Relaxed structures: Nb4MnC2S4

A uniaxial stress strained Nb4MnC2S4 along [100]. Positive strain is tensile. Indices refer to the conventional cell of the ordered crystal (P2/m). The atoms and the rest of the lattice relaxed, so that the only stress is the imposed one.

Nb4MnC2S4 (P2/m), spin-polarized, relaxed in PBEsol (GPAW):
{"group": "P2/m", "cell": {"a": 5.647, "b": 3.259, "c": 8.495, "beta": 102.67}, "sites": [["C", "1f", 0, 0.5, 0.5], ["C", "1g", 0.5, 0, 0.5], ["Mn", "1a", 0, 0, 0], ["Nb", "2m", 0.1174, 0, 0.3631], ["Nb", "2n", 0.3764, 0.5, 0.6388], ["S", "2m", 0.2785, 0, 0.8407], ["S", "2n", 0.2238, 0.5, 0.1565]]}

Nb4MnC2S4 (P2/m), +1% uniaxial strain along [100], spin-polarized, relaxed in PBEsol (GPAW):
{"group": "P2/m", "cell": {"a": 5.703, "b": 3.253, "c": 8.481, "beta": 102.9}, "sites": [["C", "1f", 0, 0.5, 0.5], ["C", "1g", 0.5, 0, 0.5], ["Mn", "1a", 0, 0, 0], ["Nb", "2m", 0.117, 0, 0.3633], ["Nb", "2n", 0.3756, 0.5, 0.6385], ["S", "2m", 0.2766, 0, 0.8407], ["S", "2n", 0.2243, 0.5, 0.1571]]}

Nb4MnC2S4 (P2/m), +2% uniaxial strain along [100], spin-polarized, relaxed in PBEsol (GPAW):
{"group": "P2/m", "cell": {"a": 5.759, "b": 3.247, "c": 8.465, "beta": 103.09}, "sites": [["C", "1f", 0, 0.5, 0.5], ["C", "1g", 0.5, 0, 0.5], ["Mn", "1a", 0, 0, 0], ["Nb", "2m", 0.1168, 0, 0.3634], ["Nb", "2n", 0.3746, 0.5, 0.6381], ["S", "2m", 0.2751, 0, 0.8405], ["S", "2n", 0.2249, 0.5, 0.1576]]}

Nb4MnC2S4 (P2/m), +3% uniaxial strain along [100], spin-polarized, relaxed in PBEsol (GPAW):
{"group": "P2/m", "cell": {"a": 5.816, "b": 3.241, "c": 8.453, "beta": 103.28}, "sites": [["C", "1f", 0, 0.5, 0.5], ["C", "1g", 0.5, 0, 0.5], ["Mn", "1a", 0, 0, 0], ["Nb", "2m", 0.1165, 0, 0.3635], ["Nb", "2n", 0.3737, 0.5, 0.6377], ["S", "2m", 0.2734, 0, 0.8402], ["S", "2n", 0.2255, 0.5, 0.1582]]}

Nb4MnC2S4 (P2/m), +3% uniaxial strain along [100], other dimensions held, spin-polarized, relaxed in PBEsol (GPAW):
{"group": "P2/m", "cell": {"a": 5.816, "b": 3.259, "c": 8.507, "beta": 103.04}, "sites": [["C", "1f", 0, 0.5, 0.5], ["C", "1g", 0.5, 0, 0.5], ["Mn", "1a", 0, 0, 0], ["Nb", "2m", 0.1175, 0, 0.3644], ["Nb", "2n", 0.3732, 0.5, 0.6365], ["S", "2m", 0.2725, 0, 0.8378], ["S", "2n", 0.2256, 0.5, 0.1596]]}
